Relaxed structures from a DFT study of interstitial Co in BeO (P63mc)

They can include metastable forms and reference structures, such as a clean host or a free molecule. Learned potentials proposed many of the starting structures, and made any amorphous part.

A periodic cell (Be52CoO52, net moment 1 μB), relaxed in r2SCAN with forces of up to 0.11 eV/Å left:
105
Lattice="6.7271 6.991 0 -2.6908 9.3213 0 4.0363 2.3303 8.741" pbc="T T T"
Be 0 1.537 0.014
Be 1.356 3.863 0.009
Be 0.035 6.211 0.036
Be 2.699 6.191 0.01
Be 5.395 6.202 -0.001
Be -1.348 8.535 0.005
Be 1.339 8.531 0.019
Be -0.015 10.861 0.021
Be 1.342 13.194 0.019
Be 4.034 8.485 0.062
Be 2.657 10.869 0.051
O 4.041 3.861 1.646
O 5.406 6.203 1.638
O -1.343 8.541 1.644
O 4.045 13.191 1.642
O 1.349 3.869 1.651
O 0.016 6.204 1.663
O 2.708 6.2 1.655
O 1.349 8.541 1.652
O 4.051 8.517 1.677
O 6.73 8.534 1.663
O -0.005 10.868 1.662
O 2.688 10.866 1.673
O 5.387 10.854 1.65
Be 4.076 5.41 2.147
Be 2.692 3.099 2.196
Be 1.361 5.419 2.184
Be 5.396 7.747 2.202
Be -0.002 7.767 2.171
Be 2.695 7.769 2.179
Be -1.344 10.09 2.194
Be 1.341 10.097 2.193
Be 4.042 10.082 2.195
Be 6.731 10.087 2.194
Be 2.699 12.417 2.192
Be 5.383 12.407 2.171
Be 4.053 14.743 2.181
O 2.692 3.109 3.846
O 1.372 5.408 3.818
O 4.129 5.387 3.756
O -0.029 7.78 3.791
O 2.716 7.806 3.795
O 5.397 7.751 3.85
O 8.076 7.768 3.843
O 1.341 10.117 3.824
O 4.045 10.092 3.841
O 6.73 10.092 3.847
O 2.701 12.41 3.834
O 5.37 12.405 3.813
O 4.063 14.741 3.828
Be 2.88 6.224 4.245
Be 1.309 8.577 4.344
Be 6.688 13.208 4.305
Be 1.348 3.886 4.384
Be 4.053 3.867 4.362
Be 5.432 6.194 4.381
Be 4.054 8.548 4.379
Be 6.736 8.54 4.374
Be 0 10.884 4.382
Be 2.695 10.865 4.371
Be 5.381 10.867 4.375
Be 4.034 13.191 4.369
Be 5.383 15.536 4.371
Co 1.536 6.732 5.74
O 3.248 6.329 5.843
O 4.043 3.862 6.018
O 5.533 6.192 6.032
O 6.745 8.542 6.026
O 4.116 8.603 6.041
O 9.406 8.584 6.031
O 1.202 8.661 5.98
O 2.691 10.865 6.025
O 5.368 10.868 6.035
O 3.986 13.181 6.026
O 6.497 13.198 6.035
O 5.371 15.557 6.029
O 8.027 10.847 6.058
Be 2.685 3.123 6.571
Be 4.192 5.389 6.557
Be 5.447 7.743 6.552
Be 8.083 7.781 6.559
Be 1.331 10.12 6.557
Be 4.038 10.107 6.572
Be 6.694 10.052 6.569
Be 2.669 12.404 6.558
Be 5.272 12.398 6.581
Be 4.087 14.734 6.569
Be 6.644 14.832 6.625
Be 2.989 7.704 6.673
Be 7.765 12.229 6.786
O 4.052 5.411 8.207
O 6.741 5.413 8.222
O 5.399 7.746 8.213
O 2.744 7.752 8.246
O 8.081 7.756 8.215
O 4.038 10.088 8.224
O 6.717 10.071 8.224
O 9.416 10.09 8.222
O 2.683 12.414 8.213
O 5.355 12.408 8.231
O 6.721 14.75 8.238
O 8.079 17.078 8.207
O 8.021 12.36 8.321
Be 9.418 13.167 8.738
Be 8.088 15.523 8.732

A periodic cell (Be52CoO52, charge +2, net moment 3 μB), relaxed in r2SCAN with forces of up to 0.23 eV/Å left:
105
Lattice="6.7271 6.991 0 -2.6908 9.3213 0 4.0363 2.3303 8.741" pbc="T T T"
Be 1.348 3.895 0.031
Be 0.001 6.205 0.025
Be 2.676 6.227 0.025
Be 1.35 8.546 0.028
Be 2.687 10.867 0.028
Be 5.371 10.874 0.029
Be 1.339 13.197 0.034
Be 4.035 13.166 0.042
Be 5.3 6.198 0.146
Be -1.265 8.52 0.149
Be 4.017 8.558 0.051
Be 0.01 10.888 0.053
Be -0.007 1.661 0.226
O 1.344 3.888 1.697
O 4.031 3.88 1.727
O -0.002 6.214 1.667
O 2.688 6.223 1.667
O 5.377 6.2 1.732
O -1.342 8.522 1.736
O 1.336 8.54 1.674
O 4.018 8.552 1.705
O 0.008 10.887 1.727
O 2.69 10.879 1.693
O 5.377 10.876 1.672
O 4.031 13.202 1.692
O 6.72 8.576 1.793
Be 2.669 3.106 2.183
Be 1.345 5.46 2.188
Be 4.017 5.465 2.207
Be 0.006 7.75 2.231
Be 2.685 7.772 2.209
Be 5.362 7.777 2.248
Be -1.352 10.094 2.232
Be 1.347 10.079 2.184
Be 4.044 10.091 2.203
Be 6.707 10.125 2.244
Be 2.703 12.42 2.172
Be 5.398 12.422 2.192
Be 4.034 14.761 2.232
O 1.342 5.467 3.84
O 4.031 5.477 3.837
O 1.343 10.062 3.843
O 5.408 12.425 3.841
O -0.009 7.761 3.873
O 2.691 7.764 3.862
O 5.375 7.771 3.891
O 8.064 7.76 3.877
O 4.037 10.088 3.857
O 6.692 10.11 3.871
O 2.714 12.426 3.947
O 4.04 14.779 3.864
O 2.664 3.111 3.956
Be 4.035 3.972 4.217
Be 1.21 3.968 4.323
Be -0.005 10.777 4.305
Be 2.69 10.77 4.299
Be 4.171 13.277 4.319
Be 2.684 6.233 4.396
Be 5.386 6.237 4.407
Be 1.344 8.488 4.368
Be 4.035 8.533 4.406
Be 6.712 8.549 4.406
Be 5.36 10.877 4.404
Be 6.733 13.215 4.404
Be 5.383 15.541 4.413
Be 2.579 3.162 5.746
Be 2.798 12.48 5.74
O 4.038 3.938 5.894
O 2.698 6.197 6.049
O 1.342 8.461 6.024
O 9.436 8.536 5.998
O 2.668 10.862 5.991
O 8.01 10.912 5.98
O 4.092 13.239 5.981
O 5.382 6.216 6.057
O 4.025 8.549 6.058
O 6.731 8.554 6.057
O 5.357 10.878 6.051
O 6.72 13.194 6.053
O 5.387 15.548 6.066
Be 1.341 9.897 6.506
Be 4.042 5.472 6.597
Be 2.708 7.731 6.59
Be 5.38 7.774 6.588
Be 8.042 7.766 6.607
Be 4.056 10.087 6.604
Be 6.709 10.101 6.591
Be 5.386 12.42 6.597
Be 8.068 12.439 6.594
Be 6.702 14.721 6.594
Be 4.036 14.774 6.595
Co 1.351 11.837 7.277
O 4.037 5.431 8.245
O 6.726 5.437 8.245
O 2.685 7.762 8.233
O 5.38 7.767 8.233
O 4.031 10.098 8.239
O 6.728 10.106 8.227
O 5.371 12.434 8.242
O 8.067 12.426 8.234
O 6.721 14.756 8.247
O 8.069 17.072 8.233
O 8.071 7.767 8.251
O 9.418 10.108 8.446
O 2.687 12.437 8.461

A periodic cell (Be112CoO112, charge +1, net moment 2 μB), relaxed in r2SCAN:
225
Lattice="-1.3454 11.6517 -4.3705 -9.4179 6.991 4.3705 9.4179 -2.3303 8.741" pbc="T T T"
O -1.346 8.538 -2.722
O -2.73 10.849 -2.698
O 0.039 10.848 -2.698
O -4.034 13.209 -2.717
Be -1.345 10.049 -2.138
Be -2.734 12.499 -2.051
O -0.001 3.178 -0.619
O -1.349 5.445 -0.542
O -2.689 7.77 -0.538
O 0 7.769 -0.537
O -4.042 10.089 -0.527
O -1.346 10.097 -0.52
O 1.35 10.089 -0.527
O -5.381 12.424 -0.533
O -2.723 12.415 -0.454
O -6.71 14.743 -0.54
Be -9.276 17.745 -0.071
Be -1.354 3.897 0.002
Be -2.689 6.218 -0.001
Be 0 6.217 0
Be -4.033 8.539 0.002
Be -1.344 8.537 0.012
Be 1.346 8.539 0.005
Be -5.378 10.875 0.002
Be -2.7 10.863 0.032
Be 0.01 10.862 0.033
Be 2.688 10.874 0.003
Be -6.72 13.197 -0.005
Be -4.053 13.208 0.037
Be -8.043 15.494 -0.002
Co 0 0.277 0.62
O -4.031 3.884 1.648
O -1.343 3.892 1.647
O 1.342 3.891 1.647
O -5.37 6.213 1.641
O -2.686 6.215 1.649
O 4.024 8.545 1.643
O -6.694 8.554 1.613
O -8.053 10.897 1.619
O -9.418 13.206 1.644
O -6.723 13.208 1.646
O -8.065 15.528 1.645
O -5.382 15.535 1.648
O 0 6.215 1.65
O 2.687 6.213 1.65
O -4.025 8.542 1.651
O -1.343 8.54 1.656
O 1.341 8.541 1.653
O -5.376 10.877 1.65
O -2.69 10.865 1.67
O -0.003 10.864 1.67
O 2.68 10.876 1.652
O -4.045 13.209 1.672
O -1.346 13.206 1.669
O 0 1.611 1.985
Be -2.685 3.118 2.191
Be 0 3.148 2.238
Be 2.685 3.115 2.19
Be -4.022 5.436 2.181
Be -1.343 5.442 2.188
Be 1.343 5.441 2.188
Be 4.024 5.426 2.181
Be -5.354 7.766 2.178
Be -2.683 7.765 2.188
Be -0.001 7.764 2.19
Be 2.677 7.763 2.183
Be -6.712 10.107 2.173
Be -4.033 10.095 2.192
Be -1.346 10.09 2.2
Be 1.339 10.093 2.193
Be 4.008 10.098 2.178
Be -5.383 12.428 2.192
Be -2.691 12.426 2.191
Be 0 12.425 2.192
Be -8.061 12.45 2.182
Be -9.411 14.753 2.187
Be -6.72 14.755 2.185
Be -4.043 14.76 2.192
Be -8.038 17.072 2.204
Be 1.389 0.846 2.319
O -7.967 7.767 3.707
O 4.038 0.775 3.838
O -2.681 3.103 3.843
O 2.681 3.099 3.843
O 5.376 3.105 3.833
O -6.662 5.391 3.804
O -4.017 5.433 3.832
O -1.344 5.442 3.841
O 1.343 5.439 3.842
O 4.02 5.42 3.833
O 5.316 7.721 3.803
O -5.366 7.764 3.832
O -2.687 7.767 3.839
O -0.005 7.764 3.841
O 2.673 7.763 3.836
O -6.729 10.102 3.826
O -4.04 10.095 3.839
O -1.349 10.093 3.846
O 1.341 10.093 3.841
O 4.021 10.095 3.833
O -8.071 12.435 3.831
O -5.388 12.425 3.838
O -2.694 12.423 3.84
O 0 12.424 3.841
O -6.729 14.756 3.833
O -4.046 14.756 3.838
O 1.378 0.762 3.916
O 0 3.148 3.903
Be 6.585 8.423 4.299
Be -2.698 15.518 4.343
Be 0 1.567 4.389
Be 2.708 1.555 4.408
Be 5.377 1.555 4.365
Be -4.023 3.879 4.368
Be -1.345 3.896 4.396
Be 1.346 3.894 4.396
Be 4.026 3.872 4.368
Be -5.336 6.212 4.367
Be -2.679 6.215 4.371
Be -0.001 6.213 4.375
Be 2.68 6.209 4.37
Be 5.352 6.172 4.368
Be -4.026 8.545 4.37
Be -1.345 8.542 4.374
Be 1.332 8.541 4.372
Be 3.992 8.543 4.367
Be -6.694 8.563 4.367
Be -8.065 10.887 4.373
Be -5.38 10.876 4.369
Be -2.694 10.87 4.371
Be -0.003 10.87 4.37
Be 2.68 10.872 4.37
Be -6.728 13.207 4.371
Be -4.042 13.195 4.362
Be -1.347 13.193 4.361
Be 1.35 13.194 4.36
Be -5.392 15.536 4.362
O 6.693 -0.767 5.984
O 2.698 1.556 6.043
O 5.378 1.556 6.017
O -1.353 3.89 6.045
O 1.353 3.889 6.046
O 4.035 3.88 6.018
O 6.721 3.89 6.013
O -5.374 6.213 6.015
O -2.688 6.214 6.026
O 0 6.213 6.035
O 2.688 6.212 6.025
O 5.373 6.208 6.014
O -6.73 8.546 6.023
O -4.04 8.544 6.018
O -1.346 8.543 6.026
O 1.34 8.542 6.024
O 4.028 8.543 6.014
O -5.389 10.869 6.018
O -2.696 10.871 6.021
O -0.001 10.873 6.019
O 2.693 10.87 6.019
O -4.046 13.189 6.012
O -1.347 13.196 6.016
O 1.354 13.189 6.011
O -2.706 15.509 5.995
Be 6.712 0.787 6.542
Be -4.032 5.434 6.55
Be 4.033 5.428 6.549
Be -2.695 7.77 6.546
Be 2.685 7.767 6.547
Be -1.348 10.099 6.547
Be 1.344 10.099 6.547
Be -2.697 12.418 6.546
Be 0.004 12.42 6.546
Be 2.702 12.418 6.55
Be -4.075 14.727 6.514
Be -1.346 14.739 6.51
Be 4.036 0.776 6.562
Be 0 3.105 6.556
Be 2.696 3.106 6.563
Be 5.378 3.108 6.551
Be 8.06 3.13 6.551
Be -1.346 5.44 6.559
Be 1.346 5.439 6.559
Be 6.717 5.433 6.556
Be -5.376 7.767 6.558
Be -0.003 7.768 6.551
Be 5.348 7.751 6.573
Be -4.042 10.095 6.553
Be 4.032 10.096 6.557
O 7.966 -1.554 8.077
O 4.043 0.772 8.209
O 6.728 0.781 8.196
O -0.001 3.102 8.207
O 2.7 3.103 8.209
O 5.387 3.107 8.202
O -4.043 5.436 8.196
O -1.342 5.444 8.228
O 1.341 5.443 8.229
O 4.042 5.433 8.195
O -2.696 7.773 8.193
O -0.001 7.766 8.22
O 2.695 7.771 8.194
O -1.348 10.105 8.197
O 1.346 10.102 8.196
O -2.698 12.428 8.203
O 0.006 12.428 8.203
O -1.346 14.744 8.178
Be 6.694 -0.757 8.739
Be 5.382 1.558 8.739
Be 1.351 3.865 8.713
Be 4.047 3.883 8.73
Be -2.713 6.225 8.713
Be -0.001 6.221 8.717
Be 2.713 6.223 8.713
Be -1.363 8.558 8.713
Be 1.361 8.557 8.713
Be -2.699 10.871 8.733
Be 0.001 10.87 8.732
Be -1.346 13.173 8.742
O 1.359 3.857 10.365
O -1.365 8.568 10.36
O 0 6.225 10.487
Be -1.451 5.39 10.82
Be 1.45 5.389 10.821
Be 0 7.911 10.835
Be 2.728 3.076 10.884
Be 0 6.316 12.273

A periodic cell (Be112CoO112, charge -1), relaxed in r2SCAN:
225
Lattice="-1.3454 11.6517 -4.3705 -9.4179 6.991 4.3705 9.4179 -2.3303 8.741" pbc="T T T"
O -1.342 8.253 -2.678
Co -1.343 11.144 -2.75
O -4.102 13.317 -2.713
Be -2.78 12.511 -2.145
Be -1.342 9.57 -1.905
O 0.005 3.133 -0.551
O -1.345 5.436 -0.531
O -2.706 7.729 -0.508
O 0.018 7.73 -0.509
O -4.047 10.087 -0.533
O 1.36 10.087 -0.532
O -5.385 12.429 -0.536
O -2.711 12.451 -0.497
O -6.724 14.756 -0.532
O -1.344 9.954 -0.368
Be 0.004 1.549 -0.012
Be -1.343 3.882 -0.001
Be -2.703 6.186 0.013
Be 0.015 6.187 0.012
Be -4.041 8.538 0.006
Be 1.354 8.538 0.005
Be -5.384 10.876 -0.004
Be -2.69 10.862 -0.017
Be 0.003 10.861 -0.017
Be -6.726 13.204 -0.003
Be -4.048 13.218 0.011
Be -8.077 15.543 -0.005
Be -1.343 8.438 0.116
O -8.953 18.097 1.542
O 0.005 1.687 1.616
O -5.383 6.225 1.644
O -6.713 8.549 1.633
O 4.036 8.55 1.645
O -8.059 10.857 1.645
O -5.376 10.875 1.648
O -4.062 3.914 1.654
O -1.355 3.926 1.653
O 1.364 3.925 1.654
O -2.697 6.215 1.662
O 0.008 6.216 1.662
O 2.702 6.229 1.653
O -4.034 8.544 1.659
O -1.346 8.501 1.719
O 1.344 8.543 1.657
O -2.693 10.87 1.654
O 0.005 10.87 1.655
O 2.69 10.868 1.651
O -9.383 13.132 1.653
O -6.719 13.197 1.651
O -4.038 13.206 1.657
O -1.343 13.204 1.651
O -8.065 15.523 1.657
O -5.369 15.53 1.654
Be 1.436 0.862 2.225
Be -2.713 3.16 2.189
Be 0.004 3.161 2.178
Be 2.719 3.161 2.19
Be -4.05 5.448 2.191
Be -1.346 5.451 2.193
Be 1.359 5.453 2.189
Be 4.054 5.459 2.188
Be -5.386 7.77 2.191
Be -2.706 7.756 2.216
Be 0.014 7.756 2.214
Be 2.697 7.776 2.187
Be -6.718 10.092 2.184
Be -4.033 10.099 2.187
Be -1.344 10.093 2.184
Be 1.345 10.097 2.187
Be 4.041 10.098 2.188
Be -8.048 12.394 2.188
Be -5.376 12.426 2.186
Be -2.688 12.423 2.176
Be 0.004 12.424 2.176
Be -9.363 14.65 2.198
Be -6.715 14.754 2.183
Be -4.03 14.754 2.185
Be -7.972 17.109 2.177
O 4.041 0.774 3.836
O -2.694 3.126 3.845
O 0.003 3.125 3.839
O 2.7 3.126 3.847
O 5.379 3.102 3.835
O -6.699 5.419 3.799
O -4.026 5.441 3.835
O -1.339 5.446 3.841
O 1.351 5.445 3.84
O 4.04 5.443 3.839
O -8.05 7.819 3.773
O -5.377 7.772 3.841
O 2.682 7.769 3.83
O 5.358 7.752 3.798
O -6.712 10.115 3.831
O -4.033 10.101 3.839
O -1.344 10.096 3.839
O 1.344 10.094 3.839
O 4.032 10.1 3.839
O -8.055 12.424 3.839
O -5.373 12.434 3.834
O -2.69 12.424 3.826
O 0.002 12.424 3.825
O -6.718 14.755 3.836
O -4.031 14.758 3.83
O 1.369 0.799 3.875
O -2.695 7.764 3.855
O 0.003 7.764 3.852
Be 4.044 -0.78 4.368
Be 5.382 1.547 4.366
Be 0.002 1.559 4.363
Be 2.706 1.565 4.383
Be -4.038 3.891 4.373
Be -1.343 3.889 4.372
Be 1.349 3.889 4.371
Be 4.042 3.893 4.373
Be -5.378 6.213 4.379
Be -2.686 6.211 4.38
Be 0.007 6.213 4.378
Be 2.696 6.22 4.371
Be 5.393 6.225 4.366
Be -8.062 6.256 4.356
Be -4.038 8.547 4.378
Be -1.346 8.544 4.374
Be 1.345 8.543 4.377
Be 4.035 8.542 4.376
Be -6.724 8.56 4.377
Be 6.722 8.586 4.355
Be -8.064 10.874 4.371
Be -5.374 10.885 4.373
Be -2.688 10.875 4.37
Be 0.001 10.875 4.369
Be 2.689 10.873 4.374
Be -6.716 13.206 4.373
Be -4.027 13.207 4.366
Be -1.344 13.197 4.355
Be 1.342 13.202 4.366
Be -5.374 15.535 4.371
O 6.267 8.773 5.913
O 6.721 -0.774 6.007
O 5.372 1.533 6.018
O 2.701 1.554 6.029
O 6.696 3.811 6.023
O -1.339 3.881 6.022
O 1.347 3.881 6.021
O 4.034 3.879 6.024
O -5.256 6.214 6.025
O -2.654 6.214 6.026
O 0.008 6.212 6.024
O 2.683 6.207 6.021
O 5.382 6.202 6.027
O -1.347 8.548 6.022
O 1.313 8.545 6.023
O 3.915 8.544 6.024
O -4.015 8.558 6.023
O -6.658 8.658 6.028
O -5.356 10.913 6.023
O -2.684 10.877 6.02
O -0.005 10.874 6.02
O 2.667 10.887 6.021
O -4.023 13.21 6.01
O -1.343 13.184 5.987
O 1.337 13.203 6.01
O -2.692 15.542 5.995
Be -5.362 7.779 6.546
Be 5.285 7.787 6.546
Be 4.017 10.111 6.544
Be -1.343 14.743 6.519
Be -4.03 14.762 6.549
Be 4.035 0.764 6.559
Be 6.725 0.769 6.555
Be 0.004 3.101 6.551
Be 2.69 3.104 6.556
Be 5.362 3.071 6.557
Be 8.075 3.079 6.558
Be 6.679 5.328 6.569
Be -3.985 5.435 6.56
Be -1.329 5.434 6.555
Be 1.348 5.432 6.553
Be 4.031 5.435 6.553
Be -2.684 7.771 6.555
Be -0.012 7.769 6.556
Be 2.643 7.766 6.558
Be -4.028 10.108 6.555
Be -1.345 10.101 6.558
Be 1.336 10.099 6.555
Be -2.682 12.432 6.557
Be -0.005 12.429 6.557
Be 2.679 12.437 6.557
O 8.056 -1.501 8.146
O -1.343 14.689 8.1
O 4.033 0.773 8.208
O 6.719 0.793 8.201
O 0.003 3.105 8.196
O 2.691 3.105 8.202
O 5.37 3.096 8.208
O -4.021 5.431 8.211
O -1.34 5.437 8.199
O 1.349 5.435 8.197
O 4.034 5.433 8.203
O -2.688 7.765 8.204
O -0.003 7.766 8.203
O 2.682 7.763 8.209
O -1.344 10.093 8.21
O 1.35 10.089 8.204
O -2.693 12.412 8.21
O 0.007 12.411 8.21
Be 6.726 -0.763 8.746
Be 5.374 1.551 8.746
Be -1.342 3.884 8.735
Be 1.347 3.883 8.734
Be 4.032 3.883 8.742
Be -2.686 6.213 8.739
Be 0.004 6.213 8.732
Be 2.693 6.213 8.735
Be -1.345 8.539 8.74
Be 1.346 8.538 8.74
Be -2.695 10.863 8.74
Be 0.008 10.863 8.74
Be -1.343 13.21 8.756
O 1.352 3.888 10.366
O 0.004 6.22 10.364
O -1.347 8.529 10.386
Be 2.689 3.106 10.92
Be -1.343 5.447 10.907
Be 1.35 5.446 10.905
Be 0.005 7.762 10.925

A periodic cell (Be112CoO112, charge -3), relaxed in r2SCAN with forces of up to 0.16 eV/Å left:
225
Lattice="-1.3454 11.6517 -4.3705 -9.4179 6.991 4.3705 9.4179 -2.3303 8.741" pbc="T T T"
O -1.332 8.55 -2.752
O -2.687 10.876 -2.721
O -0.005 10.863 -2.706
O -4.026 13.209 -2.72
Be -1.345 10.083 -2.154
Be -2.682 12.433 -2.182
O -1.287 5.264 -0.762
O -2.799 7.913 -0.696
O 0.023 7.789 -0.584
O 0.035 3.06 -0.545
O -1.354 10.109 -0.517
O 1.33 10.091 -0.498
O -4.059 10.163 -0.548
O -2.682 12.443 -0.531
O -5.379 12.453 -0.535
O -6.728 14.744 -0.531
Be -2.651 6.005 -0.25
Be 0.026 1.539 0.001
Be -1.306 3.853 -0.027
Be -1.392 8.37 0.013
Be 1.318 8.515 0.019
Be -4.052 8.59 -0.011
Be -5.389 10.909 0.007
Be -2.684 10.877 0.005
Be -0.019 10.855 0.016
Be 2.689 10.856 0.002
Be -6.729 13.215 0.009
Be -4.025 13.22 0.003
Be -8.045 15.552 0.004
Be -5.386 15.491 0.1
Be -0.533 6.39 0.22
Co -2.217 6.866 1.33
O -1.276 3.818 1.635
O -4.013 3.9 1.613
O -4.11 8.765 1.643
O -8.073 10.865 1.644
O -9.387 13.21 1.609
O -6.731 13.222 1.649
O 0.018 1.528 1.657
O 1.388 3.853 1.66
Be -3.844 5.577 1.675
O 0.215 6.176 1.72
O 2.758 6.212 1.666
O 1.333 8.545 1.675
O 4.036 8.544 1.663
O -6.731 8.55 1.66
O -2.69 10.935 1.672
O 0.006 10.9 1.671
O 2.69 10.866 1.662
O -5.418 10.953 1.656
O -4.022 13.215 1.662
O -1.335 13.226 1.66
O -8.055 15.547 1.651
O -1.374 8.635 1.771
O -5.374 15.449 1.766
Be 1.35 0.761 2.196
Be 0.035 3.089 2.185
Be 2.702 3.095 2.191
Be -2.666 3.152 2.179
Be -1.215 5.416 2.152
Be 1.443 5.405 2.196
Be 4.063 5.446 2.187
Be -0.038 7.719 2.231
Be 2.683 7.761 2.182
Be -6.72 10.076 2.194
Be 1.339 10.089 2.192
Be 4.04 10.094 2.182
Be -4.089 10.226 2.194
Be -1.34 10.153 2.223
Be -8.061 12.419 2.236
Be 0.009 12.446 2.191
Be -5.399 12.474 2.202
Be -2.682 12.461 2.197
Be -9.401 14.748 2.184
Be -6.734 14.749 2.232
Be -4.025 14.755 2.228
Be -8.08 17.084 2.228
Be -5.125 7.598 2.272
O -3.582 6.719 2.646
Be -2.914 8.146 2.57
O 1.346 0.776 3.849
O -2.686 3.105 3.844
O 0.009 3.109 3.845
O 2.696 3.105 3.845
O -6.723 5.443 3.831
O -1.347 5.43 3.848
O 4.044 5.446 3.83
O -8.058 7.751 3.845
O 2.696 7.772 3.842
O 5.386 7.781 3.827
O -6.696 10.077 3.848
O 4.041 10.094 3.839
O -7.958 12.357 3.805
O -5.35 12.457 3.849
O 0.016 12.456 3.841
O 4.028 0.779 3.875
O 5.385 3.126 3.853
O 1.373 5.429 3.867
O -5.373 7.774 3.93
O 0.006 7.786 3.889
O 1.353 10.105 3.851
O -4.044 10.169 3.868
O -1.306 10.186 3.883
O -2.674 12.458 3.854
O -6.738 14.754 3.874
O -4.017 14.765 3.874
Be -2.85 6.243 3.986
O -2.654 8.052 4.125
O -4.107 5.323 4.288
Be 5.379 6.231 4.35
Be 5.39 1.546 4.36
Be 0.005 1.565 4.374
Be 2.689 1.55 4.378
Be -1.364 3.913 4.38
Be 1.344 3.891 4.375
Be 4.031 3.898 4.361
Be -8.053 6.209 4.377
Be -0.028 6.215 4.375
Be 2.691 6.219 4.377
Be -6.712 8.536 4.378
Be 1.354 8.546 4.381
Be 4.039 8.549 4.371
Be 6.738 8.546 4.374
Be -8.05 10.893 4.356
Be -5.39 10.907 4.378
Be -2.68 10.906 4.396
Be 0.028 10.916 4.388
Be 2.699 10.876 4.373
Be -6.756 13.187 4.375
Be -4.026 13.221 4.386
Be -1.332 13.226 4.376
Be -5.391 15.541 4.37
Be -5.371 6.186 4.466
Be -4.071 8.62 4.521
Be -1.283 8.634 4.479
O 6.731 -0.793 6.02
O 5.384 1.53 5.989
O 2.695 1.559 6.02
O -1.346 3.889 6.041
O 1.341 3.895 6.021
O 4.019 3.903 5.989
O 6.729 3.887 5.98
O 0.009 6.223 6.035
O 2.689 6.232 6.021
O 5.354 6.247 5.963
O -6.734 8.543 6.048
O 1.368 8.559 6.032
O 4.037 8.563 6.018
O -5.372 10.886 6.038
O -2.677 10.888 6.046
O 0.027 10.899 6.037
O 2.707 10.893 6.019
O -4.01 13.211 6.035
O -1.329 13.212 6.024
O 1.358 13.206 6.012
O -2.683 15.533 6.034
O -5.434 6.243 6.125
O -4.07 8.581 6.125
O -1.284 8.59 6.109
O -2.668 6.246 6.156
Be 8.126 3.063 6.444
Be 4.04 0.767 6.545
Be 6.743 0.761 6.529
Be 2.68 3.114 6.535
Be 5.365 3.093 6.47
Be -4.013 5.439 6.471
Be 4.037 5.463 6.541
Be 6.708 5.476 6.497
Be -0.003 3.129 6.559
Be -1.367 5.467 6.558
Be 1.344 5.451 6.559
Be -5.403 7.769 6.61
Be -2.676 7.76 6.561
Be 0.026 7.769 6.577
Be 2.701 7.779 6.567
Be 5.382 7.786 6.555
Be -4.035 10.121 6.592
Be -1.318 10.122 6.588
Be 1.37 10.111 6.563
Be 4.047 10.12 6.558
Be -2.671 12.442 6.562
Be 0.027 12.446 6.56
Be 2.728 12.472 6.563
Be -4.033 14.77 6.554
Be -1.333 14.769 6.56
O 5.311 3.036 8.056
O 8.083 -1.562 8.21
O 6.734 0.744 8.182
O 4.032 0.761 8.194
O 0.003 3.12 8.213
O 2.661 3.104 8.155
O -4.045 5.431 8.233
O -1.325 5.435 8.235
O 1.355 5.439 8.208
O 4.022 5.464 8.171
O -2.686 7.781 8.224
O 0.025 7.757 8.212
O 2.7 7.779 8.211
O -1.33 10.116 8.218
O 1.357 10.094 8.202
O -2.679 12.445 8.2
O 0.017 12.442 8.198
O -1.338 14.765 8.205
Be 6.738 -0.781 8.742
Be 5.391 1.529 8.697
Be 2.706 1.572 8.732
Be 1.351 3.892 8.741
Be 4.01 3.899 8.653
Be -2.695 6.206 8.716
Be -1.333 8.527 8.714
Be -2.68 10.889 8.733
Be 0.029 10.888 8.737
Be -1.324 13.216 8.737
Be -1.337 3.897 8.756
Be 0.014 6.206 8.754
Be 2.705 6.216 8.782
Be 1.357 8.542 8.756
O 3.938 3.853 10.228
O -1.332 8.492 10.325
O 1.337 3.878 10.388
O 0.01 6.197 10.399
Be 2.714 3.116 10.9
Be -1.334 5.437 10.926
Be 1.387 5.438 10.925
Be 0.018 7.753 10.92
